Relaxed structures: Ba3SrO4

In Ba3SrO4, every Ba atom was replaced by Mg or Ca. Each began in the structure of Ba3SrO4, and the atoms and the lattice relaxed within its symmetry.

Ba3SrO4 (Cmmm), relaxed in optPBE-vdW (VASP):
{"group": "Cmmm", "cell": {"a": 7.766, "b": 10.972, "c": 3.878}, "sites": [["Ba", "2a", 0, 0, 0], ["Ba", "4f", 0.25, 0.25, 0.5], ["O", "4h", 0.241, 0.5, 0.5], ["O", "4i", 0, 0.2554, 0], ["Sr", "2b", 0, 0.5, 0]]}

Mg3SrO4 (Cmmm), relaxed in HSE06 (VASP):
{"group": "Cmmm", "cell": {"a": 6.38, "b": 8.983, "c": 3.159}, "sites": [["Mg", "2a", 0, 0, 0], ["Mg", "4f", 0.25, 0.25, 0.5], ["O", "4h", 0.2207, 0, 0.5], ["O", "4i", 0, 0.2362, 0], ["Sr", "2b", 0, 0.5, 0]]}

Mg3SrO4 (Cmmm), relaxed in PBEsol (VASP):
{"group": "Cmmm", "cell": {"a": 6.38, "b": 8.984, "c": 3.163}, "sites": [["Mg", "2a", 0, 0, 0], ["Mg", "4f", 0.25, 0.25, 0.5], ["O", "4h", 0.221, 0, 0.5], ["O", "4i", 0, 0.236, 0], ["Sr", "2b", 0, 0.5, 0]]}

Mg3SrO4 (Cmmm), relaxed in optPBE-vdW (VASP):
{"group": "Cmmm", "cell": {"a": 6.446, "b": 9.077, "c": 3.195}, "sites": [["Mg", "2a", 0, 0, 0], ["Mg", "4f", 0.25, 0.25, 0.5], ["O", "4h", 0.2207, 0, 0.5], ["O", "4i", 0, 0.2359, 0], ["Sr", "2b", 0, 0.5, 0]]}

Ca3SrO4 (Cmmm), relaxed in PBEsol (VASP):
{"group": "Cmmm", "cell": {"a": 6.894, "b": 9.744, "c": 3.443}, "sites": [["Ca", "2a", 0, 0, 0], ["Ca", "4f", 0.25, 0.25, 0.5], ["O", "4h", 0.2397, 0, 0.5], ["O", "4i", 0, 0.2452, 0], ["Sr", "2b", 0, 0.5, 0]]}

Ca3SrO4 (Cmmm), relaxed in r2SCAN (VASP):
{"group": "Cmmm", "cell": {"a": 6.942, "b": 9.81, "c": 3.466}, "sites": [["Ca", "2a", 0, 0, 0], ["Ca", "4f", 0.25, 0.25, 0.5], ["O", "4h", 0.2399, 0, 0.5], ["O", "4i", 0, 0.2452, 0], ["Sr", "2b", 0, 0.5, 0]]}

Ca3SrO4 (Cmmm), relaxed in optPBE-vdW (VASP):
{"group": "Cmmm", "cell": {"a": 6.985, "b": 9.872, "c": 3.489}, "sites": [["Ca", "2a", 0, 0, 0], ["Ca", "4f", 0.25, 0.25, 0.5], ["O", "4h", 0.2397, 0, 0.5], ["O", "4i", 0, 0.2451, 0], ["Sr", "2b", 0, 0.5, 0]]}
